Relaxed structures: La3MnGaS7

In La3MnGaS7, a fraction x of the Ga atoms was replaced by In. Every composition used one cell of 24 atoms with 2 of these sites, and the atoms and the lattice relaxed.

La3MnGaS7 (P63), spin-polarized, not the ground state, relaxed in HSE06:
{"group": "P6_3", "cell": {"a": 10.225, "c": 6.122}, "sites": [["Ga", "2b", "1/3", "2/3", 0.4146], ["La", "6c", 0.1406, 0.765, 0.9947], ["Mn", "2a", 0, 0, 0.2825], ["S", "2b", "1/3", "2/3", 0.7811], ["S", "6c", 0.0904, 0.8544, 0.5444], ["S", "6c", 0.1002, 0.518, 0.2646]]}

La3MnGaS7 (P63), spin-polarized, not the ground state, relaxed in PBEsol:
{"group": "P6_3", "cell": {"a": 10.122, "c": 5.96}, "sites": [["Ga", "2b", "1/3", "2/3", 0.4174], ["La", "6c", 0.141, 0.767, 0.0002], ["Mn", "2a", 0, 0, 0.27], ["S", "2b", "1/3", "2/3", 0.7917], ["S", "6c", 0.0897, 0.8543, 0.5334], ["S", "6c", 0.096, 0.5164, 0.2698]]}

La3MnGaS7 (P63), spin-polarized, not the ground state, relaxed in r2SCAN+rVV10:
{"group": "P6_3", "cell": {"a": 10.204, "c": 6.06}, "sites": [["Ga", "2b", "1/3", "2/3", 0.4161], ["La", "6c", 0.1419, 0.7666, 0.9975], ["Mn", "2a", 0, 0, 0.2759], ["S", "2b", "1/3", "2/3", 0.7844], ["S", "6c", 0.0907, 0.8545, 0.537], ["S", "6c", 0.0983, 0.5189, 0.2698]]}

La6Mn2InGaS14 (P3), spin-polarized, not the ground state, relaxed in PBEsol:
{"group": "P3", "cell": {"a": 10.105, "c": 6.082}, "sites": [["Ga", "1c", "2/3", "1/3", 0.9115], ["In", "1b", "1/3", "2/3", 0.4217], ["La", "3d", 0.1433, 0.7714, 0.9994], ["La", "3d", 0.3765, 0.1481, 0.4936], ["Mn", "1a", 0, 0, 0.2757], ["Mn", "1a", 0, 0, 0.7739], ["S", "1b", "1/3", "2/3", 0.8138], ["S", "1c", "2/3", "1/3", 0.2803], ["S", "3d", 0.0795, 0.5103, 0.2565], ["S", "3d", 0.0943, 0.8584, 0.5439], ["S", "3d", 0.2337, 0.0924, 0.0434], ["S", "3d", 0.5187, 0.4232, 0.7638]]}

La6Mn2InGaS14 (P3), spin-polarized, not the ground state, relaxed in r2SCAN:
{"group": "P3", "cell": {"a": 10.226, "c": 6.256}, "sites": [["Ga", "1c", "2/3", "1/3", 0.9079], ["In", "1b", "1/3", "2/3", 0.4203], ["La", "3d", 0.144, 0.7708, 0.994], ["La", "3d", 0.3785, 0.1487, 0.4874], ["Mn", "1a", 0, 0, 0.287], ["Mn", "1a", 0, 0, 0.7845], ["S", "1b", "1/3", "2/3", 0.8035], ["S", "1c", "2/3", "1/3", 0.2684], ["S", "3d", 0.0837, 0.5133, 0.254], ["S", "3d", 0.0953, 0.86, 0.5536], ["S", "3d", 0.2328, 0.0933, 0.0532], ["S", "3d", 0.5211, 0.4216, 0.7601]]}

La6Mn2InGaS14 (P3), spin-polarized, not the ground state, relaxed in r2SCAN+rVV10:
{"group": "P3", "cell": {"a": 10.185, "c": 6.189}, "sites": [["Ga", "1c", "2/3", "1/3", 0.9099], ["In", "1b", "1/3", "2/3", 0.4216], ["La", "3d", 0.1448, 0.7718, 0.9968], ["La", "3d", 0.3781, 0.1496, 0.4903], ["Mn", "1a", 0, 0, 0.2827], ["Mn", "1a", 0, 0, 0.7805], ["S", "1b", "1/3", "2/3", 0.8076], ["S", "1c", "2/3", "1/3", 0.2727], ["S", "3d", 0.0818, 0.5132, 0.2572], ["S", "3d", 0.0958, 0.859, 0.5469], ["S", "3d", 0.2345, 0.0938, 0.0465], ["S", "3d", 0.5213, 0.4235, 0.7635]]}

La3MnInS7 (P63), spin-polarized, not the ground state, relaxed in PBEsol:
{"group": "P6_3", "cell": {"a": 10.091, "c": 6.208}, "sites": [["In", "2b", "1/3", "2/3", 0.4169], ["La", "6c", 0.1488, 0.7747, 0.993], ["Mn", "2a", 0, 0, 0.2796], ["S", "2b", "1/3", "2/3", 0.8027], ["S", "6c", 0.0799, 0.5121, 0.2502], ["S", "6c", 0.0958, 0.862, 0.5535]]}

La3MnInS7 (P63), spin-polarized, not the ground state, relaxed in r2SCAN:
{"group": "P6_3", "cell": {"a": 10.221, "c": 6.373}, "sites": [["In", "2b", "1/3", "2/3", 0.4159], ["La", "6c", 0.1487, 0.7732, 0.9882], ["Mn", "2a", 0, 0, 0.2895], ["S", "2b", "1/3", "2/3", 0.7936], ["S", "6c", 0.0844, 0.5144, 0.2479], ["S", "6c", 0.0966, 0.8634, 0.5606]]}

La3MnInS7 (P63), spin-polarized, not the ground state, relaxed in r2SCAN+rVV10:
{"group": "P6_3", "cell": {"a": 10.172, "c": 6.312}, "sites": [["In", "2b", "1/3", "2/3", 0.417], ["La", "6c", 0.1503, 0.7749, 0.9906], ["Mn", "2a", 0, 0, 0.286], ["S", "2b", "1/3", "2/3", 0.797], ["S", "6c", 0.0822, 0.5148, 0.251], ["S", "6c", 0.0974, 0.8626, 0.5548]]}
